Relaxed structures: CoS2

In CoS2, a fraction x of the S atoms was replaced by Se. Every composition used one cell of 12 atoms with 8 of these sites, and the atoms and the lattice relaxed.

Co4Se3S5 (R3), relaxed in PBEsol (VASP):
{"group": "R3", "cell": {"a": 7.767, "c": 9.629}, "sites": [["Co", "3a", 0, 0, 0.0086], ["Co", "9b", 0.0035, 0.4913, 0.9973], ["S", "3a", 0, 0, 0.3751], ["S", "3a", 0, 0, 0.6236], ["S", "9b", 0.086, 0.4176, 0.7923], ["Se", "9b", 0.0841, 0.6704, 0.5414]]}

Co4Se5S3 (R3), relaxed in PBEsol (VASP):
{"group": "R3", "cell": {"a": 7.952, "c": 9.635}, "sites": [["Co", "3a", 0, 0, 0.9909], ["Co", "9b", 0.1571, 0.8217, 0.3363], ["S", "9b", 0.0014, 0.7513, 0.8756], ["Se", "3a", 0, 0, 0.3722], ["Se", "3a", 0, 0, 0.6304], ["Se", "9b", 0.0037, 0.2534, 0.1236]]}

Co4Se7S (R3), relaxed in PBEsol (VASP):
{"group": "R3", "cell": {"a": 8.013, "c": 9.938}, "sites": [["Co", "3a", 0, 0, 0.0012], ["Co", "9b", 0.1714, 0.3434, 0.3327], ["S", "3a", 0, 0, 0.6266], ["Se", "3a", 0, 0, 0.3712], ["Se", "9b", 0.0053, 0.7518, 0.1248], ["Se", "9b", 0.0879, 0.4152, 0.5428]]}

CoSe2 (Pa-3), relaxed in r2SCAN (VASP):
{"group": "Pa-3", "cell": {"a": 5.8}, "sites": [["Co", "4a", 0, 0, 0], ["Se", "8c", 0.1267, 0.6267, 0.8733]]}
